Relaxed structures: Ag3Al5

One point defect at a time was put into Ag3Al5: Al vacancy (next to 4 Ag and 8 Al); Ag vacancy (next to 6 Ag and 6 Al); Al-on-Ag antisite (next to 5 Ag and 7 Al). The perfect cell has 32 atoms. Its lattice was held, and the atoms relaxed.

Ag3Al5 (P2/m), relaxed in r2SCAN+rVV10:
{"group": "P2/m", "cell": {"a": 6.64, "b": 2.972, "c": 6.931, "beta": 108.08}, "sites": [["Ag", "1a", 0, 0, 0], ["Ag", "2n", 0.1345, 0.5, 0.3799], ["Al", "1g", 0.5, 0, 0.5], ["Al", "2m", 0.246, 0, 0.749], ["Al", "2n", 0.375, 0.5, 0.1224]]}

A neutral Al vacancy (next to 4 Ag and 8 Al) in Ag3Al5 (P2/m), 32-atom cell, relaxed in r2SCAN:
{"group": "C2/m", "cell": {"a": 13.302, "b": 11.952, "c": 7.989, "beta": 124.26}, "sites": [["Ag", "2a", 0, 0, 0], ["Ag", "2b", 0, 0.5, 0], ["Ag", "4g", 0, 0.2502, 0], ["Ag", "8j", 0.1206, 0.1232, 0.3839], ["Ag", "8j", 0.1232, 0.3748, 0.3817], ["Al", "2d", 0, 0.5, 0.5], ["Al", "4h", 0, 0.2494, 0.5], ["Al", "4i", 0.2479, 0, 0.7437], ["Al", "4i", 0.2485, 0, 0.2526], ["Al", "8j", 0.1244, 0.123, 0.8712], ["Al", "8j", 0.1271, 0.3762, 0.8777], ["Al", "8j", 0.2486, 0.2497, 0.25]]}

A neutral Al vacancy (next to 4 Ag and 8 Al) in Ag3Al5 (P2/m), 32-atom cell, relaxed in PBEsol:
{"group": "C2/m", "cell": {"a": 13.189, "b": 11.99, "c": 7.941, "beta": 123.95}, "sites": [["Ag", "2a", 0, 0, 0], ["Ag", "2b", 0, 0.5, 0], ["Ag", "4g", 0, 0.25, 0], ["Ag", "8j", 0.1206, 0.1231, 0.3822], ["Ag", "8j", 0.1218, 0.3746, 0.3798], ["Al", "2d", 0, 0.5, 0.5], ["Al", "4h", 0, 0.2479, 0.5], ["Al", "4i", 0.2464, 0, 0.7365], ["Al", "4i", 0.2483, 0, 0.2562], ["Al", "8j", 0.1236, 0.1224, 0.8701], ["Al", "8j", 0.1273, 0.3761, 0.8796], ["Al", "8j", 0.248, 0.249, 0.2541]]}

A neutral Al vacancy (next to 4 Ag and 8 Al) in Ag3Al5 (P2/m), 32-atom cell, relaxed in r2SCAN+rVV10:
{"group": "C2/m", "cell": {"a": 13.28, "b": 11.89, "c": 7.973, "beta": 124.27}, "sites": [["Ag", "2a", 0, 0, 0], ["Ag", "2b", 0, 0.5, 0], ["Ag", "4g", 0, 0.2502, 0], ["Ag", "8j", 0.1208, 0.1233, 0.3834], ["Ag", "8j", 0.1231, 0.3748, 0.3812], ["Al", "2d", 0, 0.5, 0.5], ["Al", "4h", 0, 0.2492, 0.5], ["Al", "4i", 0.2477, 0, 0.7429], ["Al", "4i", 0.2484, 0, 0.2527], ["Al", "8j", 0.1242, 0.1229, 0.8709], ["Al", "8j", 0.127, 0.3762, 0.8779], ["Al", "8j", 0.2484, 0.2497, 0.2502]]}

A neutral Ag vacancy (next to 6 Ag and 6 Al) in Ag3Al5 (P2/m), 32-atom cell, relaxed in r2SCAN:
{"group": "C2/m", "cell": {"a": 13.302, "b": 11.952, "c": 7.989, "beta": 124.26}, "sites": [["Ag", "2b", 0, 0.5, 0], ["Ag", "4g", 0, 0.2464, 0], ["Ag", "8j", 0.1209, 0.1232, 0.3762], ["Ag", "8j", 0.1232, 0.3743, 0.3797], ["Al", "2c", 0, 0, 0.5], ["Al", "2d", 0, 0.5, 0.5], ["Al", "4h", 0, 0.2507, 0.5], ["Al", "4i", 0.2435, 0, 0.2453], ["Al", "4i", 0.2476, 0.5, 0.2511], ["Al", "8j", 0.1251, 0.3753, 0.8756], ["Al", "8j", 0.1257, 0.1206, 0.8826], ["Al", "8j", 0.248, 0.2499, 0.2487]]}

A neutral Ag vacancy (next to 6 Ag and 6 Al) in Ag3Al5 (P2/m), 32-atom cell, relaxed in PBEsol:
{"group": "C2/m", "cell": {"a": 13.189, "b": 11.99, "c": 7.941, "beta": 123.95}, "sites": [["Ag", "2b", 0, 0.5, 0], ["Ag", "4g", 0, 0.2473, 0], ["Ag", "8j", 0.1204, 0.1236, 0.3754], ["Ag", "8j", 0.1225, 0.3745, 0.3786], ["Al", "2c", 0, 0, 0.5], ["Al", "2d", 0, 0.5, 0.5], ["Al", "4h", 0, 0.2506, 0.5], ["Al", "4i", 0.243, 0, 0.25], ["Al", "4i", 0.2478, 0.5, 0.2551], ["Al", "8j", 0.1248, 0.1197, 0.8855], ["Al", "8j", 0.1253, 0.3752, 0.8769], ["Al", "8j", 0.248, 0.2504, 0.2525]]}

A neutral Ag vacancy (next to 6 Ag and 6 Al) in Ag3Al5 (P2/m), 32-atom cell, relaxed in r2SCAN+rVV10:
{"group": "C2/m", "cell": {"a": 13.28, "b": 11.89, "c": 7.973, "beta": 124.27}, "sites": [["Ag", "2b", 0, 0.5, 0], ["Ag", "4g", 0, 0.2466, 0], ["Ag", "8j", 0.1211, 0.1234, 0.3759], ["Ag", "8j", 0.1232, 0.3744, 0.3793], ["Al", "2c", 0, 0, 0.5], ["Al", "2d", 0, 0.5, 0.5], ["Al", "4h", 0, 0.2507, 0.5], ["Al", "4i", 0.2433, 0, 0.2456], ["Al", "4i", 0.2477, 0.5, 0.2514], ["Al", "8j", 0.1252, 0.3753, 0.8755], ["Al", "8j", 0.1254, 0.1206, 0.8826], ["Al", "8j", 0.2481, 0.25, 0.2491]]}

A neutral Al-on-Ag antisite (next to 5 Ag and 7 Al) in Ag3Al5 (P2/m), 32-atom cell, relaxed in r2SCAN:
32
Lattice="4.4355 0 6.6447 -6.6505 5.9759 -0.0628 -6.6505 -5.9759 -0.0628" pbc="T T T"
Ag -6.666 -3.002 -0.028
Ag -0.015 0.014 0.035
Al -11.09 -1.469 0.706
Al -11.046 1.494 0.697
Al -4.44 -1.519 0.768
Al -4.441 1.494 0.774
Al -8.882 -2.946 1.553
Al -8.837 0.015 1.568
Al -2.232 -0.042 1.615
Al -8.837 2.973 1.568
Al -6.637 -4.482 2.398
Ag -6.599 -1.51 2.458
Ag -6.599 1.494 2.455
Ag -6.599 4.498 2.458
Al -4.437 -5.962 3.262
Al -4.437 -3.002 3.262
Al -4.429 0.006 3.261
Al -4.429 2.982 3.261
Ag -2.192 1.494 4.013
Ag -2.275 -4.482 4.09
Ag -2.276 -1.511 4.079
Ag -2.276 4.499 4.079
Al -6.656 -2.969 4.893
Al -6.67 0.014 4.888
Al -0.019 -3.002 4.951
Al -0.005 -0.019 4.956
Al -4.412 1.494 5.737
Al -4.435 -1.455 5.756
Al 2.198 1.494 5.823
Al -4.435 4.443 5.756
Ag -2.199 0.006 6.574
Ag -2.199 2.982 6.574

A neutral Al-on-Ag antisite (next to 5 Ag and 7 Al) in Ag3Al5 (P2/m), 32-atom cell, relaxed in PBEsol:
32
Lattice="4.3851 0 6.6209 -6.5945 5.9951 -0.0496 -6.5945 -5.9951 -0.0496" pbc="T T T"
Ag -6.617 -3.01 -0.019
Ag -0.023 0.012 0.03
Al -11.011 -1.466 0.721
Al -10.952 1.499 0.706
Al -4.417 -1.532 0.77
Al -4.412 1.499 0.779
Al -8.804 -2.942 1.586
Al -2.21 -0.056 1.636
Al -8.743 0.015 1.611
Al -8.743 2.982 1.611
Al -6.585 -4.496 2.384
Ag -6.546 -1.511 2.456
Ag -6.545 1.499 2.455
Ag -6.546 4.509 2.456
Al -4.402 -5.985 3.267
Al -4.402 -3.008 3.267
Al -4.398 0.008 3.264
Al -4.398 2.99 3.264
Ag -2.175 1.499 4.012
Ag -2.267 -4.496 4.094
Ag -2.263 -1.508 4.084
Ag -2.263 4.505 4.084
Al -6.625 -2.972 4.878
Al -0.05 -3.012 4.915
Al -6.645 0.014 4.865
Al -0.031 -0.026 4.928
Al -4.37 1.499 5.733
Al -4.401 -1.452 5.758
Al 2.174 1.499 5.813
Al -4.401 4.45 5.758
Ag -2.192 0.009 6.565
Ag -2.192 2.989 6.565

A neutral Al-on-Ag antisite (next to 5 Ag and 7 Al) in Ag3Al5 (P2/m), 32-atom cell, relaxed in r2SCAN+rVV10:
32
Lattice="4.4276 0 6.6303 -6.6397 5.9448 -0.062 -6.6397 -5.9448 -0.062" pbc="T T T"
Ag -6.654 -2.986 -0.028
Ag -0.014 0.013 0.034
Al -11.073 -1.462 0.705
Al -11.028 1.486 0.696
Al -4.433 -1.51 0.767
Al -4.435 1.486 0.772
Al -8.868 -2.933 1.551
Al -8.821 0.014 1.567
Al -2.228 -0.039 1.613
Al -8.821 2.958 1.567
Al -6.627 -4.459 2.393
Ag -6.592 1.486 2.448
Ag -6.593 -1.502 2.45
Ag 0.047 -1.47 2.512
Al -4.429 -5.932 3.256
Al -4.429 -2.985 3.256
Al -4.423 0.005 3.254
Al -4.423 2.967 3.254
Ag -2.189 1.486 4.009
Ag -2.268 -4.459 4.083
Ag -2.27 -1.502 4.073
Ag -2.27 4.475 4.073
Al -6.646 -2.954 4.883
Al -0.02 -2.985 4.938
Al -6.66 0.013 4.876
Al -0.006 -0.019 4.945
Al -4.427 -1.449 5.746
Al -4.404 1.486 5.727
Al -4.427 4.421 5.746
Al 2.195 1.486 5.811
Ag -2.196 0.005 6.56
Ag -2.196 2.968 6.56
